Relaxed structures: Ti4CoAl7

In Ti4CoAl7, every Co atom was replaced by Rh or Pt. Each began in the structure of Ti4CoAl7, and the atoms and the lattice relaxed within its symmetry.

Ti4CoAl7 (Pmmm), spin-polarized, not the ground state, relaxed in PBEsol (CP2K):
{"group": "Pmmm", "cell": {"a": 3.871, "b": 3.958, "c": 11.848}, "sites": [["Al", "1b", 0.5, 0, 0], ["Al", "1e", 0, 0.5, 0], ["Al", "1h", 0.5, 0.5, 0.5], ["Al", "2r", 0, 0.5, 0.344], ["Al", "2t", 0.5, 0.5, 0.1785], ["Co", "1c", 0, 0, 0.5], ["Ti", "2q", 0, 0, 0.1621], ["Ti", "2s", 0.5, 0, 0.3474]]}

Ti4RhAl7 (Pmmm), relaxed in r2SCAN (VASP):
{"group": "Pmmm", "cell": {"a": 3.882, "b": 3.974, "c": 12.017}, "sites": [["Al", "1b", 0.5, 0, 0], ["Al", "1e", 0, 0.5, 0], ["Al", "1h", 0.5, 0.5, 0.5], ["Al", "2r", 0, 0.5, 0.3402], ["Al", "2t", 0.5, 0.5, 0.1759], ["Rh", "1c", 0, 0, 0.5], ["Ti", "2q", 0, 0, 0.1592], ["Ti", "2s", 0.5, 0, 0.339]]}

Ti4RhAl7 (Pmmm), relaxed in PBEsol (CP2K):
{"group": "Pmmm", "cell": {"a": 3.876, "b": 3.969, "c": 12.029}, "sites": [["Al", "1b", 0.5, 0, 0], ["Al", "1e", 0, 0.5, 0], ["Al", "1h", 0.5, 0.5, 0.5], ["Al", "2r", 0, 0.5, 0.3404], ["Al", "2t", 0.5, 0.5, 0.1764], ["Rh", "1c", 0, 0, 0.5], ["Ti", "2q", 0, 0, 0.1593], ["Ti", "2s", 0.5, 0, 0.3394]]}

Ti4PtAl7 (Pmmm), relaxed in r2SCAN (VASP):
{"group": "Pmmm", "cell": {"a": 3.892, "b": 3.944, "c": 12.152}, "sites": [["Al", "1b", 0.5, 0, 0], ["Al", "1e", 0, 0.5, 0], ["Al", "1h", 0.5, 0.5, 0.5], ["Al", "2r", 0, 0.5, 0.3366], ["Al", "2t", 0.5, 0.5, 0.1744], ["Pt", "1c", 0, 0, 0.5], ["Ti", "2q", 0, 0, 0.1573], ["Ti", "2s", 0.5, 0, 0.3356]]}

Ti4PtAl7 (Pmmm), relaxed in PBEsol (CP2K):
{"group": "Pmmm", "cell": {"a": 3.887, "b": 3.938, "c": 12.158}, "sites": [["Al", "1b", 0.5, 0, 0], ["Al", "1e", 0, 0.5, 0], ["Al", "1h", 0.5, 0.5, 0.5], ["Al", "2r", 0, 0.5, 0.3372], ["Al", "2t", 0.5, 0.5, 0.1749], ["Pt", "1c", 0, 0, 0.5], ["Ti", "2q", 0, 0, 0.1575], ["Ti", "2s", 0.5, 0, 0.3362]]}
